Crystal record: NiPtAl5 (R3m)

This crystal was modelled from NiCuAl5 (R3m; itself made from Al by substitution) by replacing Cu by Pt.

Method
PBEsol: plane-wave DFT (our DFT code), gave the structure
PET-OMat-S: machine-learned potential, relaxed for itself

Computing times, on virtual CPUs of a shared Intel Xeon (Granite Rapids) server
Method | k-points | One run
PBEsol (our DFT code) | 14×14×14 | 2.2 min on 2 CPUs
r2SCAN (VASP) | 14×14×14 | not given
PET-OMat-S | n/a | under 1 s on 1 CPU
One run is the wall time to compute the 7-atom cell from scratch, at fixed geometry with those k-points, plus any analysis of its bands, orbitals and charges, which differs between methods.

The density of states is a broadened average over interpolated bands, and can be 20% or more from the value at the Fermi level itself. The properties listed below are for a state with no moment on Ni.

Structure
The crystal is trigonal (R3m). Its primitive cell in fractional coordinates:
a, b, c = 2.839, 2.839, 14.815 Å; α, β, γ = 95.5°, 84.5°, 120°
Al 0.2914 0.7086 0.1258
Al 0.5726 0.4274 0.2823
Al 0.8536 0.1464 0.4392
Al 0.1342 0.8658 0.5973
Al 0.7177 0.2823 0.8468
Ni 0.4263 0.5737 0.7212
Pt 0.0042 0.9958 0.9873

Properties
Property | PBEsol | PET-OMat-S
Formation energy (eV/atom) | −0.338 | −0.334
Volume per atom (Å³) | 14.68 | 14.95
Bulk modulus (GPa) | n/a | 108
Density of states at E_F (states/eV per atom) | 0.40 | n/a

It has no band gap in PBEsol.

Stability
At 0 K, PET-OMat-S finds no imaginary vibration in a supercell of 28 atoms.